Relaxed structures: Li2MnBr2Cl2

In Li2MnBr2Cl2, a fraction x of the Li atoms was replaced by Na. Every composition used one cell of 14 atoms with 4 of these sites, and the atoms and the lattice relaxed.

Li2MnBr2Cl2 (Pmm2), spin-polarized, relaxed in r2SCAN:
{"group": "Pmm2", "cell": {"a": 3.765, "b": 10.751, "c": 7.548}, "sites": [["Br", "1a", 0, 0, 0.745], ["Br", "1b", 0, 0.5, 0.7492], ["Br", "2h", 0.5, 0.2533, 0.0042], ["Cl", "1a", 0, 0, 0.2712], ["Cl", "1b", 0, 0.5, 0.2336], ["Cl", "2h", 0.5, 0.2377, 0.4966], ["Li", "2g", 0, 0.2507, 0.7371], ["Li", "2g", 0, 0.2529, 0.2632], ["Mn", "1c", 0.5, 0, 0.493], ["Mn", "1d", 0.5, 0.5, 0.006]]}

Li2MnBr2Cl2 (Pmm2), spin-polarized, relaxed in PBEsol:
{"group": "Pmm2", "cell": {"a": 3.711, "b": 10.61, "c": 7.463}, "sites": [["Br", "1a", 0, 0, 0.746], ["Br", "1b", 0, 0.5, 0.7491], ["Br", "2h", 0.5, 0.2528, 0.0035], ["Cl", "1a", 0, 0, 0.2715], ["Cl", "1b", 0, 0.5, 0.2331], ["Cl", "2h", 0.5, 0.2379, 0.497], ["Li", "2g", 0, 0.2507, 0.7366], ["Li", "2g", 0, 0.2528, 0.2633], ["Mn", "1c", 0.5, 0, 0.4936], ["Mn", "1d", 0.5, 0.5, 0.0058]]}

Li2MnBr2Cl2 (Pmm2), spin-polarized, relaxed in HSE06:
{"group": "Pmm2", "cell": {"a": 3.778, "b": 10.81, "c": 7.588}, "sites": [["Br", "1a", 0, 0, 0.7438], ["Br", "1b", 0, 0.5, 0.7508], ["Br", "2h", 0.5, 0.2541, 0.0042], ["Cl", "1a", 0, 0, 0.2727], ["Cl", "1b", 0, 0.5, 0.232], ["Cl", "2h", 0.5, 0.2369, 0.4964], ["Li", "2g", 0, 0.2506, 0.7372], ["Li", "2g", 0, 0.2527, 0.2629], ["Mn", "1c", 0.5, 0, 0.4932], ["Mn", "1d", 0.5, 0.5, 0.006]]}

NaLi3Mn2Br4Cl4 (Pm), spin-polarized, relaxed in PBEsol:
{"group": "Pm", "cell": {"a": 7.675, "b": 3.758, "c": 10.775, "beta": 92.87}, "sites": [["Br", "1a", 0.2487, 0, 0.0041], ["Br", "1a", 0.257, 0, 0.5001], ["Br", "1b", 0.0036, 0.5, 0.2488], ["Br", "1b", 0.0118, 0.5, 0.7356], ["Cl", "1a", 0.7104, 0, 0.0129], ["Cl", "1a", 0.7874, 0, 0.4832], ["Cl", "1b", 0.4785, 0.5, 0.7748], ["Cl", "1b", 0.5036, 0.5, 0.2417], ["Li", "1a", 0.2576, 0, 0.753], ["Li", "1a", 0.2671, 0, 0.2524], ["Li", "1a", 0.7416, 0, 0.2494], ["Mn", "1b", 0.009, 0.5, 0.4905], ["Mn", "1b", 0.4928, 0.5, 0.0097], ["Na", "1a", 0.7309, 0, 0.7438]]}

NaLi3Mn2Br4Cl4 (Pm), spin-polarized, relaxed in HSE06:
{"group": "Pm", "cell": {"a": 7.789, "b": 3.828, "c": 10.955, "beta": 92.66}, "sites": [["Br", "1a", 0.2513, 0, 0.004], ["Br", "1a", 0.2547, 0, 0.4995], ["Br", "1b", 0.0029, 0.5, 0.25], ["Br", "1b", 0.0107, 0.5, 0.7353], ["Cl", "1a", 0.7107, 0, 0.0131], ["Cl", "1a", 0.7865, 0, 0.4834], ["Cl", "1b", 0.4804, 0.5, 0.7746], ["Cl", "1b", 0.5031, 0.5, 0.2405], ["Li", "1a", 0.2573, 0, 0.7533], ["Li", "1a", 0.2666, 0, 0.2521], ["Li", "1a", 0.7425, 0, 0.2497], ["Mn", "1b", 0.0078, 0.5, 0.4908], ["Mn", "1b", 0.4939, 0.5, 0.0093], ["Na", "1a", 0.7317, 0, 0.7444]]}

NaLiMnBr2Cl2 (Pm), spin-polarized, relaxed in PBEsol:
{"group": "Pm", "cell": {"a": 7.866, "b": 3.79, "c": 11.027, "beta": 95.11}, "sites": [["Br", "1a", 0.2388, 0, 0.5149], ["Br", "1a", 0.263, 0, 0.9945], ["Br", "1b", 0.0042, 0.5, 0.7367], ["Br", "1b", 0.9913, 0.5, 0.2582], ["Cl", "1a", 0.714, 0, 0.0081], ["Cl", "1a", 0.782, 0, 0.4833], ["Cl", "1b", 0.4776, 0.5, 0.7735], ["Cl", "1b", 0.528, 0.5, 0.231], ["Li", "1a", 0.2531, 0, 0.7551], ["Li", "1a", 0.748, 0, 0.2451], ["Mn", "1b", 0.5032, 0.5, 0.0022], ["Mn", "1b", 0.9954, 0.5, 0.4972], ["Na", "1a", 0.2747, 0, 0.2571], ["Na", "1a", 0.7267, 0, 0.7429]]}

NaLiMnBr2Cl2 (Pm), spin-polarized, relaxed in HSE06:
{"group": "Pm", "cell": {"a": 7.964, "b": 3.86, "c": 11.199, "beta": 94.71}, "sites": [["Br", "1a", 0.2384, 0, 0.5144], ["Br", "1a", 0.2643, 0, 0.994], ["Br", "1b", 0.003, 0.5, 0.7366], ["Br", "1b", 0.9913, 0.5, 0.2591], ["Cl", "1a", 0.7144, 0, 0.0085], ["Cl", "1a", 0.7815, 0, 0.484], ["Cl", "1b", 0.4804, 0.5, 0.7735], ["Cl", "1b", 0.526, 0.5, 0.2305], ["Li", "1a", 0.2528, 0, 0.7547], ["Li", "1a", 0.7479, 0, 0.245], ["Mn", "1b", 0.5037, 0.5, 0.0019], ["Mn", "1b", 0.9951, 0.5, 0.4977], ["Na", "1a", 0.2733, 0, 0.2563], ["Na", "1a", 0.7278, 0, 0.7438]]}

Na3LiMn2Br4Cl4 (Pm), spin-polarized, relaxed in PBEsol:
{"group": "Pm", "cell": {"a": 8.075, "b": 3.826, "c": 11.316, "beta": 93.6}, "sites": [["Br", "1a", 0.2212, 0, 0.5009], ["Br", "1a", 0.2785, 0, 0.005], ["Br", "1b", 0.9863, 0.5, 0.2555], ["Br", "1b", 0.9879, 0.5, 0.723], ["Cl", "1a", 0.7157, 0, 0.0148], ["Cl", "1a", 0.7797, 0, 0.4781], ["Cl", "1b", 0.5003, 0.5, 0.7863], ["Cl", "1b", 0.528, 0.5, 0.2324], ["Li", "1a", 0.7462, 0, 0.2467], ["Mn", "1b", 0.5128, 0.5, 0.0109], ["Mn", "1b", 0.9838, 0.5, 0.4871], ["Na", "1a", 0.2552, 0, 0.7531], ["Na", "1a", 0.2717, 0, 0.2553], ["Na", "1a", 0.7326, 0, 0.751]]}

Na3LiMn2Br4Cl4 (Pm), spin-polarized, relaxed in HSE06:
{"group": "Pm", "cell": {"a": 8.15, "b": 3.895, "c": 11.48, "beta": 93.32}, "sites": [["Br", "1a", 0.2231, 0, 0.501], ["Br", "1a", 0.2773, 0, 0.0044], ["Br", "1b", 0.9872, 0.5, 0.2562], ["Br", "1b", 0.9873, 0.5, 0.724], ["Cl", "1a", 0.7158, 0, 0.0141], ["Cl", "1a", 0.7796, 0, 0.4781], ["Cl", "1b", 0.5003, 0.5, 0.785], ["Cl", "1b", 0.5265, 0.5, 0.2316], ["Li", "1a", 0.7474, 0, 0.2469], ["Mn", "1b", 0.5121, 0.5, 0.0101], ["Mn", "1b", 0.9845, 0.5, 0.488], ["Na", "1a", 0.2548, 0, 0.7528], ["Na", "1a", 0.2713, 0, 0.2549], ["Na", "1a", 0.733, 0, 0.7527]]}

Na2MnBr2Cl2 (Pmm2), spin-polarized, relaxed in PBEsol:
{"group": "Pmm2", "cell": {"a": 3.866, "b": 11.423, "c": 8.29}, "sites": [["Br", "1a", 0, 0, 0.7241], ["Br", "1b", 0, 0.5, 0.7751], ["Br", "2h", 0.5, 0.2686, 0.0017], ["Cl", "1a", 0, 0, 0.3005], ["Cl", "1b", 0, 0.5, 0.2031], ["Cl", "2h", 0.5, 0.2206, 0.4975], ["Mn", "1c", 0.5, 0, 0.4981], ["Mn", "1d", 0.5, 0.5, 0.0036], ["Na", "2g", 0, 0.2497, 0.2608], ["Na", "2g", 0, 0.2503, 0.7376]]}

Na2MnBr2Cl2 (Pmm2), spin-polarized, relaxed in HSE06:
{"group": "Pmm2", "cell": {"a": 3.938, "b": 11.575, "c": 8.348}, "sites": [["Br", "1a", 0, 0, 0.7247], ["Br", "1b", 0, 0.5, 0.7735], ["Br", "2h", 0.5, 0.2682, 0.0023], ["Cl", "1a", 0, 0, 0.2986], ["Cl", "1b", 0, 0.5, 0.2051], ["Cl", "2h", 0.5, 0.2213, 0.4972], ["Mn", "1c", 0.5, 0, 0.4976], ["Mn", "1d", 0.5, 0.5, 0.0039], ["Na", "2g", 0, 0.2495, 0.2607], ["Na", "2g", 0, 0.2502, 0.738]]}
